Relaxed structures: NaBiTi2O6

In NaBiTi2O6, every Na atom was replaced by Li or K. Each began in the structure of NaBiTi2O6, and the atoms and the lattice relaxed within its symmetry.

NaBiTi2O6 (P4mm), relaxed in LDA+U (doubtful: it relaxed to a cell whose proportions differ from the given one's by over 8%):
{"group": "P4mm", "cell": {"a": 5.397, "c": 4.026}, "sites": [["Bi", "1b", 0.5, 0.5, 0.0299], ["Na", "1a", 0, 0, 0.0103], ["O", "2c", 0, 0.5, 0.8875], ["O", "4d", 0.2586, 0.2586, 0.3642], ["Ti", "2c", 0, 0.5, 0.4491]]}

LiBiTi2O6 (P4mm), unstable to distortion according to a learned potential, relaxed in LDA+U (doubtful: it relaxed to a cell whose proportions differ from the given one's by over 8%):
{"group": "P4mm", "cell": {"a": 5.315, "c": 4.194}, "sites": [["Bi", "1b", 0.5, 0.5, 0.0178], ["Li", "1a", 0, 0, 0.1684], ["O", "2c", 0, 0.5, 0.8631], ["O", "4d", 0.2549, 0.2549, 0.3397], ["Ti", "2c", 0, 0.5, 0.4494]]}
